Relaxed structures: LiBa4Ta3O12

One point defect at a time was put into LiBa4Ta3O12: O vacancy (6-fold site); O vacancy (5-fold site); H interstitial. The perfect cell has 40 atoms. Its lattice was held, and the atoms relaxed.

A neutral O vacancy (6-fold site) in LiBa4Ta3O12 (Im-3m), 40-atom cell, relaxed in r2SCAN:
{"group": "P-4m2", "cell": {"a": 8.217, "c": 8.217}, "sites": [["Ba", "4h", 0.2507, 0.2507, 0], ["Ba", "4i", 0.2494, 0.2494, 0.5], ["Li", "2g", 0, 0.5, 0.2537], ["O", "1a", 0, 0, 0], ["O", "1b", 0.5, 0.5, 0], ["O", "1c", 0.5, 0.5, 0.5], ["O", "2g", 0, 0.5, 0.5168], ["O", "2g", 0, 0.5, 0.9814], ["O", "4j", 0, 0.2319, 0.2576], ["O", "4j", 0, 0.2486, 0.7467], ["O", "4k", 0.2497, 0.5, 0.7499], ["O", "4k", 0.2676, 0.5, 0.2471], ["Ta", "2e", 0, 0, 0.2509], ["Ta", "2f", 0.5, 0.5, 0.2506], ["Ta", "2g", 0, 0.5, 0.7485]]}

A neutral O vacancy (6-fold site) in LiBa4Ta3O12 (Im-3m), 40-atom cell, relaxed in PBEsol:
{"group": "P-4m2", "cell": {"a": 8.168, "c": 8.168}, "sites": [["Ba", "4h", 0.2509, 0.2509, 0], ["Ba", "4i", 0.2492, 0.2492, 0.5], ["Li", "2g", 0, 0.5, 0.2527], ["O", "1a", 0, 0, 0], ["O", "1b", 0.5, 0.5, 0], ["O", "1c", 0.5, 0.5, 0.5], ["O", "2g", 0, 0.5, 0.5149], ["O", "2g", 0, 0.5, 0.9829], ["O", "4j", 0, 0.2334, 0.2579], ["O", "4j", 0, 0.2485, 0.7461], ["O", "4k", 0.2497, 0.5, 0.7498], ["O", "4k", 0.2659, 0.5, 0.2459], ["Ta", "2e", 0, 0, 0.2514], ["Ta", "2f", 0.5, 0.5, 0.2506], ["Ta", "2g", 0, 0.5, 0.7482]]}

A neutral O vacancy (5-fold site) in LiBa4Ta3O12 (Im-3m), 40-atom cell, spin-polarized, relaxed in r2SCAN:
{"group": "P4mm", "cell": {"a": 8.217, "c": 8.217}, "sites": [["Ba", "4d", 0.253, 0.253, 0.253], ["Ba", "4d", 0.2533, 0.2533, 0.7518], ["Li", "1a", 0, 0, 0.0189], ["Li", "1b", 0.5, 0.5, 0.4952], ["O", "1a", 0, 0, 0.2611], ["O", "1b", 0.5, 0.5, 0.2334], ["O", "1b", 0.5, 0.5, 0.7669], ["O", "2c", 0, 0.5, 0.2462], ["O", "2c", 0, 0.5, 0.7503], ["O", "4e", 0, 0.2455, 0.5049], ["O", "4e", 0, 0.2657, 0.9906], ["O", "4f", 0.2326, 0.5, 0.4941], ["O", "4f", 0.2503, 0.5, 0.0011], ["Ta", "1a", 0, 0, 0.4897], ["Ta", "1b", 0.5, 0.5, 0.001], ["Ta", "2c", 0, 0.5, 0.0051], ["Ta", "2c", 0, 0.5, 0.5069]]}

A neutral O vacancy (5-fold site) in LiBa4Ta3O12 (Im-3m), 40-atom cell, spin-polarized, relaxed in PBEsol:
{"group": "P4mm", "cell": {"a": 8.168, "c": 8.168}, "sites": [["Ba", "4d", 0.2535, 0.2535, 0.2537], ["Ba", "4d", 0.2537, 0.2537, 0.7522], ["Li", "1a", 0, 0, 0.0164], ["Li", "1b", 0.5, 0.5, 0.4958], ["O", "1a", 0, 0, 0.2595], ["O", "1b", 0.5, 0.5, 0.2354], ["O", "1b", 0.5, 0.5, 0.7653], ["O", "2c", 0, 0.5, 0.2472], ["O", "2c", 0, 0.5, 0.7509], ["O", "4e", 0, 0.2456, 0.5056], ["O", "4e", 0, 0.264, 0.989], ["O", "4f", 0.2344, 0.5, 0.4939], ["O", "4f", 0.2504, 0.5, 0.0016], ["Ta", "1a", 0, 0, 0.4888], ["Ta", "1b", 0.5, 0.5, 0.0012], ["Ta", "2c", 0, 0.5, 0.0049], ["Ta", "2c", 0, 0.5, 0.5067]]}

A neutral H interstitial in LiBa4Ta3O12 (Im-3m), 40-atom cell, relaxed in r2SCAN:
{"group": "Amm2", "cell": {"a": 8.217, "b": 11.62, "c": 11.62}, "sites": [["Ba", "4c", 0.2532, 0, 0.2503], ["Ba", "4c", 0.2656, 0, 0.7344], ["Ba", "8f", 0.2531, 0.249, 0.9981], ["H", "2a", 0, 0, 0.8552], ["Li", "2a", 0, 0, 0.0235], ["Li", "2b", 0.5, 0, 0.4887], ["O", "4c", 0.2334, 0, 0.4906], ["O", "4c", 0.2665, 0, 0.0074], ["O", "4d", 0, 0.1069, 0.8537], ["O", "4d", 0, 0.1237, 0.6189], ["O", "4d", 0, 0.1341, 0.3734], ["O", "4d", 0, 0.139, 0.1321], ["O", "4e", 0.5, 0.1237, 0.8731], ["O", "4e", 0.5, 0.1265, 0.1246], ["O", "4e", 0.5, 0.1332, 0.3647], ["O", "4e", 0.5, 0.1338, 0.629], ["O", "8f", 0.2489, 0.2461, 0.7497], ["Ta", "2a", 0, 0, 0.4991], ["Ta", "2b", 0.5, 0, 0.9965], ["Ta", "4d", 0, 0.2469, 0.7481], ["Ta", "4e", 0.5, 0.249, 0.2476]]}

A neutral H interstitial in LiBa4Ta3O12 (Im-3m), 40-atom cell, relaxed in PBEsol:
{"group": "Amm2", "cell": {"a": 8.168, "b": 11.552, "c": 11.552}, "sites": [["Ba", "4c", 0.2539, 0, 0.2504], ["Ba", "4c", 0.2657, 0, 0.7331], ["Ba", "8f", 0.2533, 0.249, 0.9982], ["H", "2a", 0, 0, 0.8559], ["Li", "2a", 0, 0, 0.0245], ["Li", "2b", 0.5, 0, 0.4898], ["O", "4c", 0.2354, 0, 0.4916], ["O", "4c", 0.265, 0, 0.0082], ["O", "4d", 0, 0.1074, 0.8542], ["O", "4d", 0, 0.1241, 0.6189], ["O", "4d", 0, 0.133, 0.3735], ["O", "4d", 0, 0.1383, 0.131], ["O", "4e", 0.5, 0.1239, 0.8728], ["O", "4e", 0.5, 0.1264, 0.1242], ["O", "4e", 0.5, 0.1322, 0.3653], ["O", "4e", 0.5, 0.1329, 0.628], ["O", "8f", 0.2491, 0.2462, 0.7498], ["Ta", "2a", 0, 0, 0.4977], ["Ta", "2b", 0.5, 0, 0.9965], ["Ta", "4d", 0, 0.2467, 0.7478], ["Ta", "4e", 0.5, 0.2491, 0.2477]]}
